Computed properties of BiMnSe3 (C2/m)

BiMnSe3 was built from BiMnS3 (C2/m; itself made from MnPS3 by substitution) by replacing S by Se.

Method
rev-vdW-DF2: plane-wave DFT (VASP), gave the structure

Computing times, on virtual CPUs of a shared Intel Xeon server
Method | k-points | One run
rev-vdW-DF2 (VASP) | 6×6×5 | 2.8 min on 12 CPUs
r2SCAN+rVV10 (VASP) | 6×6×5 | 7.8 min on 12 CPUs
HSE06 (VASP) | 3×3×3 | 25 min on 16 CPUs
One run is the wall time to compute the 10-atom cell from scratch, at fixed geometry with those k-points, plus any analysis of its bands, orbitals and charges, which differs between methods.

The formation energy's elemental references include antiferromagnetic fcc Mn. Bulk BiMnSe3 was computed with one antiparallel order, which can lower its symmetry. At its relaxed geometry under rev-vdW-DF2, the parallel order ends about 120 meV per magnetic atom higher, and no other order was tried.

Properties
Method | Formation energy (eV/atom) | Volume per atom (Å³)
rev-vdW-DF2 | −0.296 | 24.67

It has no band gap in rev-vdW-DF2.

Structure
data_BiMnSe3
_symmetry_space_group_name_H-M 'C2/m'
_symmetry_Int_Tables_number 12
_cell_length_a 6.748
_cell_length_b 11.557
_cell_length_c 6.684
_cell_angle_alpha 90
_cell_angle_beta 108.84
_cell_angle_gamma 90
loop_
_atom_site_label
_atom_site_fract_x
_atom_site_fract_y
_atom_site_fract_z
Se1 0.2912 0.2137 0.2353
Se2 0.6478 0 0.2265
Mn1 0 0.3302 0
Bi1 0.0827 0 0.244

Mn has 6 Se at 2.48 Å.